Relaxed structures: GeSi3O8

In GeSi3O8, every Ge atom was replaced by Ti, Zr, Sn or Hf. Each began in the structure of GeSi3O8, and the atoms and the lattice relaxed within its symmetry.

GeSi3O8 (Cmmm), relaxed in PBEsol (GPAW):
{"group": "Cmmm", "cell": {"a": 6.01, "b": 6.051, "c": 5.493}, "sites": [["Ge", "2d", 0, 0, 0.5], ["O", "4i", 0, 0.306, 0], ["O", "4j", 0, 0.3142, 0.5], ["O", "8o", 0.1983, 0, 0.2385], ["Si", "2a", 0, 0, 0], ["Si", "4l", 0, 0.5, 0.2459]]}

TiSi3O8 (Cmmm), relaxed in PBEsol (GPAW):
{"group": "Cmmm", "cell": {"a": 6.047, "b": 6.138, "c": 5.534}, "sites": [["O", "4i", 0, 0.3051, 0], ["O", "4j", 0, 0.3176, 0.5], ["O", "8o", 0.2007, 0, 0.2332], ["Si", "2a", 0, 0, 0], ["Si", "4l", 0, 0.5, 0.2446], ["Ti", "2d", 0, 0, 0.5]]}

ZrSi3O8 (Cmmm), relaxed in PBEsol (GPAW):
{"group": "Cmmm", "cell": {"a": 6.047, "b": 6.305, "c": 5.726}, "sites": [["O", "4i", 0, 0.3049, 0], ["O", "4j", 0, 0.3255, 0.5], ["O", "8o", 0.2046, 0, 0.2206], ["Si", "2a", 0, 0, 0], ["Si", "4l", 0, 0.5, 0.2376], ["Zr", "2d", 0, 0, 0.5]]}

HfSi3O8 (Cmmm), relaxed in PBEsol (GPAW):
{"group": "Cmmm", "cell": {"a": 6.057, "b": 6.295, "c": 5.717}, "sites": [["Hf", "2d", 0, 0, 0.5], ["O", "4i", 0, 0.3048, 0], ["O", "4j", 0, 0.3253, 0.5], ["O", "8o", 0.205, 0, 0.2211], ["Si", "2a", 0, 0, 0], ["Si", "4l", 0, 0.5, 0.2378]]}

ZrSi3O8 (Cmmm), held on the lattice of GeSi3O8, relaxed in PBEsol (GPAW):
{"group": "Cmmm", "cell": {"a": 6.009, "b": 6.052, "c": 5.493}, "sites": [["O", "4i", 0, 0.3007, 0], ["O", "4j", 0, 0.325, 0.5], ["O", "8o", 0.2085, 0, 0.2212], ["Si", "2a", 0, 0, 0], ["Si", "4l", 0, 0.5, 0.2394], ["Zr", "2d", 0, 0, 0.5]]}
